Relaxed structures: AgAl

Films of AgAl with (001) faces were cut to different thicknesses. Each has the bulk's composition, and bare surfaces. Indices refer to the conventional cell of the ordered crystal (Pmmn). On the hexagonal axes of the simpler crystal in which Al and Ag aren't told apart, (001) is of the type {10-10}. The in-plane lattice was held at the bulk's, and all atoms relaxed.

AgAl (Pmmn), relaxed in r2SCAN (VASP):
{"group": "Pmmn", "origin": 2, "cell": {"a": 2.902, "b": 4.718, "c": 4.761}, "sites": [["Ag", "2a", 0.25, 0.25, 0.8956], ["Al", "2b", 0.25, 0.75, 0.5946]]}

The (001) surface of AgAl (Pmmn), 4.7 Å film, relaxed in r2SCAN (VASP):
4
Lattice="2.9011 0 0 0 4.7189 0 0 0 16.7226" pbc="T T F"
Ag 0 0 6.628
Al 0 2.359 7.804
Al 1.451 0 8.918
Ag 1.451 2.359 10.095

The (001) surface of AgAl (Pmmn), 4.7 Å film, relaxed in PBEsol (VASP):
4
Lattice="2.8945 0 0 0 4.7143 0 0 0 16.7226" pbc="T T F"
Ag 0 0 6.666
Al 0 2.357 7.771
Al 1.447 0 8.951
Ag 1.447 2.357 10.056

The (001) surface of AgAl (Pmmn), 9.4 Å film, relaxed in r2SCAN (VASP):
8
Lattice="2.9011 0 0 0 4.7189 0 0 0 21.4418" pbc="T T F"
Ag 0 0 6.601
Al 0 2.359 7.775
Al 1.451 0 8.832
Ag 1.451 2.359 10.204
Ag 0 0 11.238
Al 0 2.359 12.61
Al 1.451 0 13.667
Ag 1.451 2.359 14.841

The (001) surface of AgAl (Pmmn), 9.4 Å film, relaxed in PBEsol (VASP):
8
Lattice="2.8945 0 0 0 4.7143 0 0 0 21.4418" pbc="T T F"
Ag 0 0 6.655
Al 0 2.357 7.773
Al 1.447 0 8.873
Ag 1.447 2.357 10.198
Ag 0 0 11.244
Al 0 2.357 12.569
Al 1.447 0 13.669
Ag 1.447 2.357 14.787

The (001) surface of AgAl (Pmmn), 14.2 Å film, relaxed in r2SCAN (VASP):
12
Lattice="2.9011 0 0 0 4.7189 0 0 0 26.161" pbc="T T F"
Ag 0 0 6.557
Al 0 2.359 7.745
Al 1.451 0 8.786
Ag 1.451 2.359 10.185
Ag 0 0 11.204
Al 0 2.359 12.617
Al 1.451 0 13.544
Ag 1.451 2.359 14.957
Ag 0 0 15.976
Al 0 2.359 17.375
Al 1.451 0 18.416
Ag 1.451 2.359 19.604

The (001) surface of AgAl (Pmmn), 14.2 Å film, relaxed in PBEsol (VASP):
12
Lattice="2.8945 0 0 0 4.7143 0 0 0 26.161" pbc="T T F"
Ag 0 0 6.639
Al 0 2.357 7.772
Al 1.447 0 8.851
Ag 1.447 2.357 10.206
Ag 0 0 11.231
Al 0 2.357 12.606
Al 1.447 0 13.555
Ag 1.447 2.357 14.93
Ag 0 0 15.955
Al 0 2.357 17.31
Al 1.447 0 18.389
Ag 1.447 2.357 19.522

The (001) surface of AgAl (Pmmn), 18.9 Å film, relaxed in r2SCAN (VASP):
16
Lattice="2.9011 0 0 0 4.7189 0 0 0 30.8802" pbc="T T F"
Ag 0 0 6.542
Al 0 2.359 7.708
Al 1.451 0 8.773
Ag 1.451 2.359 10.155
Ag 0 0 11.183
Al 0 2.359 12.592
Al 1.451 0 13.512
Ag 1.451 2.359 14.942
Ag 0 0 15.938
Al 0 2.359 17.368
Al 1.451 0 18.288
Ag 1.451 2.359 19.697
Ag 0 0 20.725
Al 0 2.359 22.108
Al 1.451 0 23.172
Ag 1.451 2.359 24.338

The (001) surface of AgAl (Pmmn), 18.9 Å film, relaxed in PBEsol (VASP):
16
Lattice="2.8945 0 0 0 4.7143 0 0 0 30.8802" pbc="T T F"
Ag 0 0 6.643
Al 0 2.357 7.756
Al 1.447 0 8.861
Ag 1.447 2.357 10.204
Ag 0 0 11.235
Al 0 2.357 12.606
Al 1.447 0 13.548
Ag 1.447 2.357 14.942
Ag 0 0 15.938
Al 0 2.357 17.332
Al 1.447 0 18.275
Ag 1.447 2.357 19.645
Ag 0 0 20.676
Al 0 2.357 22.019
Al 1.447 0 23.124
Ag 1.447 2.357 24.237
